Relaxed structures: Ni

In pure Ni, one Ni atom in 27 was replaced by Zr, Rh or Ta. All runs used one cell of 27 atoms, in which the atoms and the lattice relaxed.

Zr substituting for Ni in Ni (Fm-3m), 1 in 27, spin-polarized, relaxed in PBEsol:
{"group": "Fm-3m", "cell": {"a": 10.499}, "sites": [["Ni", "24e", 0, 0, 0.3326], ["Ni", "32f", 0.1668, 0.1668, 0.3332], ["Ni", "48h", 0, 0.1698, 0.1698], ["Zr", "4a", 0, 0, 0]]}

Zr substituting for Ni in Ni (Fm-3m), 1 in 27, spin-polarized, relaxed in r2SCAN (doubtful):
{"group": "Fm-3m", "cell": {"a": 10.552}, "sites": [["Ni", "24e", 0, 0, 0.333], ["Ni", "32f", 0.1667, 0.1667, 0.3333], ["Ni", "48h", 0, 0.17, 0.17], ["Zr", "4a", 0, 0, 0]]}

Rh substituting for Ni in Ni (Fm-3m), 1 in 27, spin-polarized, relaxed in PBEsol:
{"group": "Fm-3m", "cell": {"a": 10.439}, "sites": [["Ni", "24e", 0, 0, 0.3337], ["Ni", "32f", 0.1666, 0.1666, 0.3334], ["Ni", "48h", 0, 0.1681, 0.1681], ["Rh", "4a", 0, 0, 0]]}

Rh substituting for Ni in Ni (Fm-3m), 1 in 27, spin-polarized, relaxed in r2SCAN:
{"group": "Fm-3m", "cell": {"a": 10.49}, "sites": [["Ni", "24e", 0, 0, 0.3338], ["Ni", "32f", 0.1665, 0.1665, 0.3335], ["Ni", "48h", 0, 0.1682, 0.1682], ["Rh", "4a", 0, 0, 0]]}

Ta substituting for Ni in Ni (Fm-3m), 1 in 27, spin-polarized, relaxed in PBEsol:
{"group": "Fm-3m", "cell": {"a": 10.466}, "sites": [["Ni", "24e", 0, 0, 0.3332], ["Ni", "32f", 0.1668, 0.1668, 0.3332], ["Ni", "48h", 0, 0.1683, 0.1683], ["Ta", "4a", 0, 0, 0]]}

Ta substituting for Ni in Ni (Fm-3m), 1 in 27, spin-polarized, relaxed in r2SCAN (doubtful):
{"group": "Fm-3m", "cell": {"a": 10.513}, "sites": [["Ni", "24e", 0, 0, 0.3338], ["Ni", "32f", 0.1668, 0.1668, 0.3332], ["Ni", "48h", 0, 0.1683, 0.1683], ["Ta", "4a", 0, 0, 0]]}
